Computed properties of Ga2SiSe (Aem2)

This crystal was modelled from Ga2SiSe (I-42d) by rearranging the Si and Se atoms into a pattern of space group Aem2.

Method
We optimised the atoms and lattice with plane-wave r2SCAN in VASP, keeping the symmetry. We then ran the hybrid HSE06 (VASP) on the result. For comparison we relaxed it with PBEsol (GPAW).

Computing times, on virtual CPUs of a shared Intel Xeon server
Method | k-points | One run
r2SCAN (VASP) | 4×4×3 | not given
r2SCAN (GPAW) | 4×4×3 | 3.9 min on 4 CPUs
PBEsol (GPAW) | 4×4×3 | 2.6 min on 2 CPUs
MS2 (GPAW) | 4×4×3 | 3.7 min on 2 CPUs
r2SCAN-L (VASP) | 4×4×3 | not given
HSE06 (VASP) | 2×2×2 | not given
HSEsol (VASP) | 2×2×2 | not given
One run is the wall time to compute the 16-atom cell from scratch, at fixed geometry with those k-points, plus any analysis of its bands, orbitals and charges, which differs between methods.

Properties
Property | Method and value
Band gap (eV) | r2SCAN gives 0.55, HSE06 gives 0.94, PBEsol gives 0.09
Formation energy (eV/atom) | r2SCAN gives −0.282, PBEsol gives −0.191
Volume per atom (Å³) | r2SCAN gives 23.19, PBEsol gives 23.38
Bulk modulus (GPa) | PBEsol gives 62
Harmonic-mean hole mass (m_e) | r2SCAN gives 0.30
Shear modulus (GPa) | PBEsol gives 32

In r2SCAN the gap is indirect; the valence edge is mainly Si p and Ga p.

Stability
At 0 K, PBEsol finds no imaginary vibration at the zone centre. In r2SCAN another ordering, of space group Fdd2, lies 24 meV/atom lower.

Structure
The crystal is orthorhombic (Aem2). Its primitive cell in extended XYZ format, in Å:
16
Lattice="-2.8593 5.6796 -2.8593 2.8593 5.6796 2.8593 5.7125 0 -5.7125" pbc="T T T"
Si 2.836 8.508 0.023
Si 2.877 8.508 -5.736
Si 0 0.075 0
Si 0 5.755 0
Se 2.856 5.647 -2.856
Se 0.003 8.517 -2.862
Se 5.71 8.517 -2.85
Se 2.856 11.327 -2.856
Ga 1.23 4.253 -1.387
Ga 4.326 9.932 -4.483
Ga 1.509 6.985 1.351
Ga 1.493 7.198 -4.352
Ga 1.387 9.932 -1.23
Ga 4.483 4.253 -4.326
Ga 4.219 7.198 -1.36
Ga 4.204 6.985 -7.063